Triclinic HgIn2SeTe3 from first principles

This crystal was modelled from HgAl2SeTe3 (P1) by replacing Al by In.

Our DFT code relaxed the cell in HSE06, with our DFT code's soft PAW datasets, plane waves to 420 eV, Gaussian smearing of 0.02 eV, and energies, forces and stresses corrected to twice the k-points along each axis by r2SCAN's change. A copy was also relaxed with r2SCAN (our DFT code) and the machine-learned potential PET-OMat-S.

Computing times, on virtual CPUs of a shared AMD EPYC server
Method | k-points | One run
HSE06 (our DFT code) | 3×3×3 | 1.7 min on 1 CPU
r2SCAN (our DFT code) | 5×5×5 | 2.8 min on 1 CPU
r2SCAN+rVV10 (VASP) | 5×5×5 | not given
B1WC (VASP) | 3×3×3 | not given
PET-OMat-S | n/a | under 1 s on 1 CPU
One run is the wall time to compute the 7-atom cell from scratch, at fixed geometry with those k-points, plus any analysis of its bands, orbitals and charges, which differs between methods. Semilocal runs correct the energies, forces and stresses of HSE06 (our DFT code) for a coarse k-mesh, and a single run's time leaves them out.

Spin-orbit coupling is left out of the properties listed below, though the crystal holds Hg and Te. The HSE06 k-mesh is coarse, which can put its gap about 0.05 eV off.

Property | Method and value
Band gap (eV) | HSE06 gives 1.29, r2SCAN gives 0.93
Formation energy (eV/atom) | HSE06 gives −0.456, r2SCAN gives −0.450, PET-OMat-S gives −0.344
Volume per atom (Å³) | HSE06 gives 34.64, r2SCAN gives 34.61, PET-OMat-S gives 35.77
Bulk modulus (GPa) | PET-OMat-S gives 21

In HSE06 the gap is direct. optPBE-vdW typically makes a semiconductor's gap 1.0 eV too narrow. OptPBE-vdW in the program VASP disagrees on the band gap, giving 0.41 eV. LDA in the program GPAW disagrees on the band gap, giving 0.42 eV.

At 0 K, HSE06 finds no imaginary vibration at the zone centre.

The crystal is triclinic (P1). Its primitive cell in POSCAR format:
HgIn2SeTe3
1.0
6.2658 0.0055 -0.0015
-0.1211 6.2755 -0.0087
-2.9768 -3.1885 6.172
In Se Te Hg
2 1 3 1
Direct
0.2567 0.7349 0.495
0.4953 0.4932 0.0098
0.3909 0.3726 0.2634
0.0964 0.5827 0.7305
0.636 0.1367 0.7299
0.8695 0.9015 0.2847
0.0013 0.0007 0.0034